Relaxed structures: SrTiPb2O6

In SrTiPb2O6, every Sr atom was replaced by Ca or Ba. Each began in the structure of SrTiPb2O6, and the atoms and the lattice relaxed within its symmetry.

SrTiPb2O6 (F-43m), unstable to distortion according to a learned potential, relaxed in PBEsol (VASP):
{"group": "F-43m", "cell": {"a": 8.128}, "sites": [["O", "24f", 0, 0, 0.2614], ["Pb", "4a", 0, 0, 0], ["Pb", "4c", 0.25, 0.25, 0.25], ["Sr", "4d", 0.25, 0.25, 0.75], ["Ti", "4b", 0, 0, 0.5]]}

SrTiPb2O6 (F-43m), unstable to distortion according to a learned potential, relaxed in r2SCAN (VASP):
{"group": "F-43m", "cell": {"a": 8.155}, "sites": [["O", "24f", 0, 0, 0.261], ["Pb", "4a", 0, 0, 0], ["Pb", "4c", 0.25, 0.25, 0.25], ["Sr", "4d", 0.25, 0.25, 0.75], ["Ti", "4b", 0, 0, 0.5]]}

BaTiPb2O6 (F-43m), unstable to distortion according to a learned potential, relaxed in PBEsol (VASP):
{"group": "F-43m", "cell": {"a": 8.188}, "sites": [["Ba", "4d", 0.25, 0.25, 0.75], ["O", "24f", 0, 0, 0.2618], ["Pb", "4a", 0, 0, 0], ["Pb", "4c", 0.25, 0.25, 0.25], ["Ti", "4b", 0, 0, 0.5]]}

BaTiPb2O6 (F-43m), unstable to distortion according to a learned potential, relaxed in r2SCAN (VASP):
{"group": "F-43m", "cell": {"a": 8.224}, "sites": [["Ba", "4d", 0.25, 0.25, 0.75], ["O", "24f", 0, 0, 0.2614], ["Pb", "4a", 0, 0, 0], ["Pb", "4c", 0.25, 0.25, 0.25], ["Ti", "4b", 0, 0, 0.5]]}

CaTiPb2O6 (F-43m), held on the lattice of SrTiPb2O6, relaxed in HSE06 (VASP):
{"group": "F-43m", "cell": {"a": 8.119}, "sites": [["Ca", "4d", 0.25, 0.25, 0.75], ["O", "24f", 0, 0, 0.2606], ["Pb", "4a", 0, 0, 0], ["Pb", "4c", 0.25, 0.25, 0.25], ["Ti", "4b", 0, 0, 0.5]]}

CaTiPb2O6 (F-43m), held on the lattice of SrTiPb2O6, relaxed in PBEsol (VASP):
{"group": "F-43m", "cell": {"a": 8.128}, "sites": [["Ca", "4d", 0.25, 0.25, 0.75], ["O", "24f", 0, 0, 0.2613], ["Pb", "4a", 0, 0, 0], ["Pb", "4c", 0.25, 0.25, 0.25], ["Ti", "4b", 0, 0, 0.5]]}

CaTiPb2O6 (F-43m), held on the lattice of SrTiPb2O6, relaxed in r2SCAN (VASP):
{"group": "F-43m", "cell": {"a": 8.155}, "sites": [["Ca", "4d", 0.25, 0.25, 0.75], ["O", "24f", 0, 0, 0.2609], ["Pb", "4a", 0, 0, 0], ["Pb", "4c", 0.25, 0.25, 0.25], ["Ti", "4b", 0, 0, 0.5]]}
